Relaxed structures: MgCo5Ga4

Films of MgCo5Ga4 were cut with (110) or (101) faces. Each has the bulk's composition, and bare surfaces. Indices refer to the conventional cell of the ordered crystal (P4/mmm). On the cubic axes of the simpler crystal in which Mg and Ga aren't told apart, (110) is of the type {110} and (101) is of the type {510}. The in-plane lattice was held at the bulk's, and all atoms relaxed.

The (110) surface of MgCo5Ga4 (P4/mmm), 8.1 Å film, spin-polarized, relaxed in r2SCAN (doubtful):
40
Lattice="14.3529 0 0 0 4.0608 0 0 0 19.0782" pbc="T T F"
Mg 0 2.03 6.053
Ga 3.216 2.03 6.132
Ga 11.137 2.03 6.132
Ga 5.849 2.03 6.167
Ga 8.503 2.03 6.167
Co 1.87 0 6.554
Co 4.558 0 6.563
Co 7.176 0 6.554
Co 9.795 0 6.563
Co 12.483 0 6.554
Co 1.692 2.03 8.135
Co 12.661 2.03 8.135
Co 4.446 2.03 8.447
Co 7.176 2.03 8.439
Co 9.907 2.03 8.447
Mg 0 0 8.485
Ga 3.041 0 8.639
Ga 5.817 0 8.594
Ga 8.536 0 8.594
Ga 11.312 0 8.639
Ga 3.041 2.03 10.439
Ga 11.312 2.03 10.439
Ga 5.817 2.03 10.484
Ga 8.536 2.03 10.484
Co 4.446 0 10.631
Co 7.176 0 10.639
Co 9.907 0 10.631
Mg 0 2.03 10.593
Co 1.692 0 10.944
Co 12.661 0 10.944
Co 1.87 2.03 12.525
Co 4.558 2.03 12.516
Co 7.176 2.03 12.524
Co 9.795 2.03 12.516
Co 12.483 2.03 12.525
Ga 3.216 0 12.946
Ga 5.849 0 12.911
Ga 8.503 0 12.911
Ga 11.137 0 12.946
Mg 0 0 13.025

The (101) surface of MgCo5Ga4 (P4/mmm), 11.2 Å film, spin-polarized, relaxed in r2SCAN (doubtful):
40
Lattice="14.6373 0 0 0 2.8714 0 0 0 23.6858" pbc="T T F"
Co 1.722 1.436 6.47
Ga 8.218 0 6.599
Co 4.157 1.436 6.991
Ga 11.12 0 7.131
Mg 14.094 0 7.331
Co 6.651 1.436 7.644
Co 9.473 1.436 8.142
Ga 2.469 0 8.243
Co 12.257 1.436 8.586
Ga 5.095 0 8.82
Co 0.731 1.436 9.166
Ga 7.837 0 9.312
Ga 10.694 0 9.841
Co 3.433 1.436 9.973
Mg 13.531 0 10.366
Co 6.218 1.436 10.469
Ga 1.679 0 10.972
Co 8.994 1.436 10.961
Co 11.677 1.436 11.513
Ga 4.519 0 11.586
Ga 7.313 0 12.099
Co 0.156 1.436 12.172
Ga 10.154 0 12.714
Co 2.839 1.436 12.724
Co 5.615 1.436 13.216
Mg 12.938 0 13.32
Co 8.399 1.436 13.713
Ga 1.139 0 13.844
Ga 3.996 0 14.374
Co 11.101 1.436 14.52
Ga 6.738 0 14.866
Co 14.213 1.436 15.1
Ga 9.363 0 15.443
Co 2.359 1.436 15.544
Co 5.182 1.436 16.042
Mg 12.376 0 16.354
Ga 0.713 0 16.555
Co 7.676 1.436 16.695
Ga 3.615 0 17.087
Co 10.11 1.436 17.215

The (101) surface of MgCo5Ga4 (P4/mmm), 11.2 Å film, spin-polarized, relaxed in PBEsol:
40
Lattice="14.636 0 0 0 2.8653 0 0 0 23.6858" pbc="T T F"
Co 1.766 1.433 6.454
Ga 8.202 0 6.639
Ga 11.173 0 7.135
Co 3.989 1.433 7.149
Mg 14.213 0 7.359
Co 6.717 1.433 7.751
Co 9.519 1.433 8.147
Ga 2.342 0 8.257
Co 12.305 1.433 8.595
Ga 5.071 0 8.761
Co 0.718 1.433 9.284
Ga 7.858 0 9.354
Ga 10.716 0 9.844
Co 3.429 1.433 9.964
Mg 13.526 0 10.389
Co 6.176 1.433 10.471
Ga 1.691 0 10.996
Co 8.996 1.433 10.966
Co 11.674 1.433 11.514
Ga 4.51 0 11.591
Ga 7.321 0 12.095
Co 0.158 1.433 12.172
Ga 10.141 0 12.69
Co 2.835 1.433 12.72
Co 5.655 1.433 13.214
Mg 12.941 0 13.296
Co 8.403 1.433 13.722
Ga 1.116 0 13.842
Ga 3.974 0 14.332
Co 11.113 1.433 14.401
Ga 6.76 0 14.925
Co 14.163 1.433 15.091
Ga 9.489 0 15.428
Co 2.313 1.433 15.539
Co 5.114 1.433 15.935
Mg 12.255 0 16.326
Co 7.843 1.433 16.537
Ga 0.658 0 16.551
Ga 3.63 0 17.047
Co 10.066 1.433 17.231
